Relaxed structures: AlB3PAs3

One point defect at a time was put into AlB3PAs3: P-on-Al antisite; As-on-P antisite; As vacancy (site 2 of 3). The perfect cell has 32 atoms. Its lattice was held, and the atoms relaxed.

A neutral P-on-Al antisite in AlB3PAs3 (Pm), 32-atom cell, relaxed in r2SCAN:
32
Lattice="-5.7879 0 -6.1308 5.7962 0 -6.1386 5.792 -6.9213 -0.0039" pbc="T T T"
Al 0.766 -1.729 -11.291
B 3.654 -3.47 -10.012
As -0.06 -0.023 -9.938
P 8.655 -6.913 -8.219
B 0.785 -3.444 -8.231
P 2.853 -3.442 -8.173
P -2.939 -0.019 -8.169
B 6.604 -6.9 -8.129
B 6.604 -3.482 -8.129
As 5.732 -5.191 -7.252
B -2.202 -1.753 -7.257
As -0.056 -1.747 -7.341
B 3.591 -1.707 -7.261
As 5.736 -1.713 -7.345
B 3.529 -5.191 -7.25
Al 0.762 -1.732 -5.156
P 0.546 -5.191 -5.108
As 2.951 -5.191 -5.078
Al 6.663 -5.191 -5.091
As -2.672 -1.788 -5.103
As 3.12 -1.673 -5.107
As 9.045 -5.191 -5.032
B 3.544 -3.429 -3.987
B -2.248 -0.032 -3.983
B 9.442 -6.912 -3.882
As 5.632 -3.457 -3.929
As -0.16 -0.004 -3.925
As -0.064 -3.437 -3.803
P 2.859 -3.469 -2.08
B 0.781 -0.016 -2.096
B 3.666 -5.191 -1.455
As 5.68 -5.191 -1.426

A neutral P-on-Al antisite in AlB3PAs3 (Pm), 32-atom cell, relaxed in PBEsol:
32
Lattice="-5.7601 0 -6.1217 5.7696 0 -6.1307 5.7649 -6.8687 -0.0045" pbc="T T T"
Al 0.769 -1.73 -11.283
B 3.645 -3.43 -10.01
As -0.058 -0.04 -9.913
P 8.61 -6.86 -8.196
B 0.795 -3.415 -8.217
P 2.841 -3.419 -8.178
P -2.924 -0.015 -8.174
B 6.578 -6.841 -8.109
B 6.578 -3.462 -8.109
As -0.075 -5.152 -7.512
B 3.505 -5.152 -7.254
B -2.197 -1.732 -7.261
As -0.062 -1.731 -7.343
B 3.568 -1.702 -7.266
As 5.703 -1.704 -7.348
As 5.69 -5.152 -7.245
Al 0.764 -1.704 -5.157
P 0.513 -5.152 -5.123
As 2.924 -5.152 -5.087
Al 6.651 -5.152 -5.096
As 9.046 -5.152 -5.078
As -2.638 -1.764 -5.102
As 3.127 -1.67 -5.106
B 3.509 -3.418 -3.973
B -2.256 -0.016 -3.969
As 5.592 -6.86 -3.908
As 5.592 -3.443 -3.908
B 3.641 -0.005 -3.884
As -0.063 -3.394 -3.787
P 2.84 -3.443 -2.065
B 0.79 -0.019 -2.091
B 3.629 -5.152 -1.354

A neutral As-on-P antisite in AlB3PAs3 (Pm), 32-atom cell, relaxed in r2SCAN:
32
Lattice="-5.7879 0 -6.1308 5.7962 0 -6.1386 5.792 -6.9213 -0.0039" pbc="T T T"
Al 0.746 -1.729 -11.247
B 3.624 -3.454 -10.108
As -0.135 0 -10.009
B 0.792 -3.455 -8.176
P 2.853 -3.467 -8.199
B 6.584 -3.466 -8.18
P -2.952 0 -8.206
B 0.703 0 -8.176
As 2.845 0 -8.2
As -0.034 -5.179 -7.314
B 3.582 -5.187 -7.296
As 5.722 -5.186 -7.326
B -2.21 -1.734 -7.292
As -0.07 -1.735 -7.322
As 5.758 -1.742 -7.318
B 3.625 -1.796 -7.247
Al 0.742 -5.192 -5.112
As 3.099 -5.188 -5.14
Al 6.533 -5.183 -5.136
As 8.888 -5.17 -5.12
As 3.096 -1.751 -5.117
As -2.693 -1.733 -5.136
Al 0.741 -1.738 -5.132
B -2.142 0 -4.055
B 3.62 -3.467 -3.974
B 3.597 0 -3.995
As -0.108 -3.457 -3.861
As 5.684 -3.464 -3.865
As -0.091 0 -3.878
P 2.849 -3.454 -2.064
B 0.771 0 -2.043
B 3.62 -5.125 -1.112

A neutral As-on-P antisite in AlB3PAs3 (Pm), 32-atom cell, relaxed in PBEsol:
32
Lattice="-5.7601 0 -6.1217 5.7696 0 -6.1307 5.7649 -6.8687 -0.0045" pbc="T T T"
Al 0.748 -1.716 -11.237
B 3.6 -3.427 -10.088
As -0.142 0 -9.98
B 0.797 -3.428 -8.159
P 2.837 -3.441 -8.189
B 6.562 -3.441 -8.164
P -2.941 0 -8.195
B 0.706 0 -8.16
As 2.829 0 -8.19
As -0.037 -5.139 -7.311
B 3.559 -5.148 -7.293
As 5.689 -5.146 -7.325
B -2.206 -1.72 -7.288
As -0.076 -1.723 -7.32
As 5.728 -1.729 -7.315
B 3.605 -1.784 -7.242
Al 0.744 -5.153 -5.111
As 3.102 -5.148 -5.14
Al 6.507 -5.143 -5.138
As 8.863 -5.13 -5.119
As -2.663 -1.721 -5.136
Al 0.742 -1.725 -5.133
As 3.098 -1.739 -5.114
B 3.595 -3.442 -3.962
B -2.137 0 -4.045
B 3.57 0 -3.984
As -0.093 0 -3.857
As -0.114 -3.43 -3.84
As 5.651 -3.439 -3.844
P 2.832 -3.428 -2.063
B 0.776 0 -2.034
B 3.6 -5.085 -1.115

A neutral As vacancy (site 2 of 3) in AlB3PAs3 (Pm), 32-atom cell, relaxed in r2SCAN:
31
Lattice="-5.7879 0 -6.1308 5.7962 0 -6.1386 5.792 -6.9213 -0.0039" pbc="T T T"
Al 0.67 -1.567 -11.271
As 5.677 -6.535 -10.073
B 3.59 -3.519 -10.138
P 2.779 -6.901 -8.234
B 6.503 -6.875 -8.185
B 0.718 -3.48 -8.177
P 2.779 -3.481 -8.234
B 6.503 -3.507 -8.185
P 2.776 -0.012 -8.176
As -0.137 -1.712 -7.373
As 5.655 -1.749 -7.377
B 3.426 -5.191 -7.323
As 5.59 -5.191 -7.275
B -2.287 -1.717 -7.278
B 3.505 -1.744 -7.282
As -0.053 -5.191 -7.203
As 8.783 -5.191 -5.161
Al 3.108 -5.191 -5.123
Al 6.429 -5.191 -5.076
Al 0.666 -1.894 -5.136
As -2.754 -1.757 -5.096
As 3.038 -1.704 -5.1
B 9.378 -6.863 -4.007
As -0.12 -3.847 -3.934
B 3.463 -3.408 -3.931
As 5.537 -3.37 -3.864
B -2.329 -0.052 -3.927
As -0.255 -0.091 -3.86
B 6.506 -6.902 -2.047
P 2.772 -3.449 -2.042
B 3.568 -5.191 -1.159

A neutral As vacancy (site 2 of 3) in AlB3PAs3 (Pm), 32-atom cell, relaxed in PBEsol:
31
Lattice="-5.7601 0 -6.1217 5.7696 0 -6.1307 5.7649 -6.8687 -0.0045" pbc="T T T"
Al 0.667 -1.564 -11.261
As 5.662 -6.476 -10.06
B 3.58 -3.488 -10.125
P 2.768 -6.852 -8.232
B 6.479 -6.824 -8.174
B 0.723 -3.459 -8.159
P 2.768 -3.451 -8.232
B 6.479 -3.479 -8.174
P 2.761 -0.01 -8.157
As -0.14 -1.697 -7.376
As 5.625 -1.737 -7.38
B 3.409 -5.152 -7.332
As 5.553 -5.152 -7.279
B -2.279 -1.701 -7.272
B 3.486 -1.734 -7.276
As -0.037 -5.152 -7.16
As 8.755 -5.152 -5.16
Al 3.068 -5.152 -5.128
Al 6.396 -5.152 -5.08
Al 0.662 -1.871 -5.135
As -2.724 -1.744 -5.096
As 3.041 -1.691 -5.101
B 9.34 -6.815 -4.003
As -0.107 -3.827 -3.93
B 3.434 -3.38 -3.913
B -2.331 -0.054 -3.908
As 5.496 -3.349 -3.839
As -0.269 -0.086 -3.834
B 6.483 -6.844 -2.037
P 2.756 -3.425 -2.031
B 3.552 -5.152 -1.151
